Monoclinic HfZrTaN3 from first principles

HfZrTaN3 was derived from HfZrNbN3 (P21/m; itself made from ZrN by substitution) by replacing Nb by Ta.

Structure relaxed by PBE in the program VASP. Relaxed separately: the machine-learned potential PET-OMat-S.

Computing times, on virtual CPUs of a shared server
Method | k-points | One run
PBE (VASP) | 5×9×4 | 2.9 min on 2 CPUs
revTPSS (VASP) | 5×9×4 | 4.8 min on 4 CPUs
PET-OMat-S | n/a | under 1 s on 1 CPU
One run is the wall time to compute the 12-atom cell from scratch, at fixed geometry with those k-points, plus any analysis of its bands, orbitals and charges, which differs between methods.

The density of states is a broadened average over interpolated bands, and can be 20% or more from the value at the Fermi level itself.

Monoclinic, P21/m (No. 11), with a = 5.550 Å, b = 3.179 Å, c = 7.819 Å, β = 90.3°
N 2e (0.583, 1/4, 0.176), 2e (0.255, 1/4, 0.501), 2e (0.084, 3/4, 0.177)
Zr 2e (0.246, 1/4, 0.995)
Ta 2e (0.080, 3/4, 0.660)
Hf 2e (0.414, 3/4, 0.333)

Property | PBE | PET-OMat-S
Formation energy (eV/atom) | −1.479 | −1.533
Volume per atom (Å³) | 11.50 | 11.50
Bulk modulus (GPa) | n/a | 267
Density of states within 0.4 eV of E_F (states/eV per atom) | 0.35 | n/a

It has no band gap in PBE, and the states at the Fermi level are mainly Ta d and Zr d.

At 0 K, PET-OMat-S finds it unstable, with imaginary vibration in a supercell of 24 atoms (down to 54i cm⁻¹).